RhPt2Pd (P4/mmm)

This crystal was built from CoPt2Pd (P4/mmm) by replacing Co by Rh.

We optimised the atoms and lattice with plane-wave r2SCAN in our DFT code, keeping the symmetry. We then ran r2SCAN+SOC (VASP) on the result. For comparison we relaxed it with the hybrid HSE06 (our DFT code) and PBEsol (our DFT code).

Computing times, on virtual CPUs of a shared AMD EPYC server
Method | k-points | One run
r2SCAN (our DFT code) | 14×14×5 | 38 s on 1 CPU
r2SCAN (VASP) | 14×14×5 | not given
PBEsol (our DFT code) | 14×14×5 | 25 s on 1 CPU
r2SCAN+SOC (VASP) | 14×14×5 | not given
r2SCAN+rVV10 (our DFT code) | 14×14×5 | 31 s on 1 CPU
r2SCAN-L (VASP) | 14×14×5 | not given
HSE06 (our DFT code) | 11×11×4 | 33 s on 4 CPUs
RPA@PBEsol (VASP) | n/a | not given
PBEsol+DMFT (w2dynamics) | 22×22×8 | not given
One run is the wall time to compute the 4-atom cell from scratch, at fixed geometry with those k-points, plus any analysis of its bands, orbitals and charges, which differs between methods. The RPA's time for a cell covers about twenty starts of its program, on the primitive cell and several k-meshes, which count as one run. DMFT's k-points and times are for primitive cells, which can have fewer atoms, and one run covers its bands and all the iterations of its loop.

The Fermi velocity is from interpolated bands, which at times puts it 10 to 20% too low. HSE06 tends to make a metal's bands too wide and its moments too large, so a GGA is often nearer to measurement. The density of states is a broadened average over interpolated bands, and can be 20% or more from the value at the Fermi level itself.

Property | r2SCAN | HSE06 | PBEsol | r2SCAN+SOC
Formation energy (eV/atom) | −0.028 | −0.028 | −0.023 | n/a
Volume per atom (Å³) | 14.79 | 14.64 | 14.51 | n/a
Bulk modulus (GPa) | n/a | 249 | 267 | n/a
Density of states at E_F (states/eV per atom) | 1.88 | 1.16 | 1.95 | 1.67
Shear modulus (GPa) | n/a | 58 | 88 | n/a
Debye temperature from elasticity (K) | n/a | 255 | 311 | n/a
Highest phonon at Γ (cm⁻¹) | 213 | 224 | 221 | n/a
Mean Fermi velocity (10⁵ m/s) | 2.8 | 3.9 | 2.8 | n/a

It has no band gap in r2SCAN, and the states at the Fermi level are mainly Pt d and Rh d. It has none in HSE06 either. Dynamical mean-field theory (PBEsol+DMFT in w2dynamics; U = 5.1 eV and J = 0.7 eV on Pd d; U = 4.5 eV and J = 0.67 eV on Rh d) describes the paramagnet at 600 K. Such results depend on U and J. The paramagnet is a Fermi liquid. It has a mass enhancement of 1.1 and no large unscreened d moment.

At 0 K, r2SCAN finds no imaginary vibration at the zone centre. The RPA's numerical error is about 5 meV per atom in a crystal with a clear gap and 15 in one without (40 in a magnetic metal), or at times three times that, so it doesn't resolve smaller differences. In RPA@PBEsol (VASP), at the r2SCAN geometry and so with some strain energy, this crystal's formation energy from the elements is −0.029 eV/atom.

The crystal is tetragonal (P4/mmm). Its primitive cell in JSON:
{"lattice_angstrom": [[2.7616, 0.0, 0.0], [0.0, 2.7616, 0.0], [0.0, 0.0, 7.7584]], "species": ["Rh", "Pd", "Pt", "Pt"], "fractional": [[0.0, 0.0, 0.0], [0.0, 0.0, 0.5], [0.5, 0.5, 0.2425], [0.5, 0.5, 0.7575]]}